Crystal record: LaCuSi2 (R-3m)

LaCuSi2 was derived from LaRhSi2 (C2/m) by replacing Rh by Cu.

Structure relaxed by r2SCAN in our DFT code. Relaxed separately: PBEsol (our DFT code).

Computing times, on virtual CPUs of a shared AMD EPYC server
Method | k-points | One run
r2SCAN (our DFT code) | 11×11×11 | 40 s on 1 CPU
PBEsol (our DFT code) | 11×11×11 | 24 s on 1 CPU
r2SCAN+rVV10 (VASP) | 11×11×11 | not given
HSE06 (our DFT code) | 9×9×9 | 39 s on 4 CPUs
One run is the wall time to compute the 4-atom cell from scratch, at fixed geometry with those k-points, plus any analysis of its bands, orbitals and charges, which differs between methods.

The plasma energy is the unscreened one, from the bands' slopes on the Fermi surface, which was sampled on a fine grid of its own, and not on the k-mesh. It is not the plasmon's energy, which is shifted by transitions between bands. Among metals that have been measured, Drude fits to optical data mostly come within 10% of such values for simple and noble metals. They are up to about 40% lower for transition metals and their compounds, and lower still for strongly correlated ones. The mean over directions is a root mean square. The resistivity is only the part that phonons cause in a perfect, ordered crystal, by the Boltzmann equation with harmonic phonons and no thermal expansion. In tests, half of 74 compounds measured 1.1 to 2 times r2SCAN's value, or 1.2 to 2.1 times PBEsol's, in part from their defects. A quarter measured more, carbides often several times as much, and a few about a third less than was computed. The mean over directions is the inverse of the mean conductivity, and is near a polycrystal's value.

Property | r2SCAN | PBEsol
Formation energy (eV/atom) | −0.505 | −0.543
Volume per atom (Å³) | 18.94 | 18.43
Resistivity from phonons at 300 K (mean over directions), in μΩ cm | 34.1 | 26.9
Drude plasma energy (mean over directions), in eV | 3.81 | 3.69

It has no band gap in r2SCAN. It has none in HSE06 either.

At 0 K, r2SCAN finds no imaginary vibration in a supercell of 256 atoms, though the machine-learned potential PET-OMAD-S finds it unstable, with imaginary vibration in a supercell of 32 atoms (down to 73i cm⁻¹).

The crystal is trigonal (R-3m). Its primitive cell in POSCAR format:
LaCuSi2
1.0
3.4897 -2.0148 0.0265
3.4897 2.0148 0.0265
-2.3673 0 5.3696
Si Cu La
2 1 1
Direct
0.207 0.207 0.6209
0.793 0.793 0.3791
0.5 0.5 0.5
0 0 0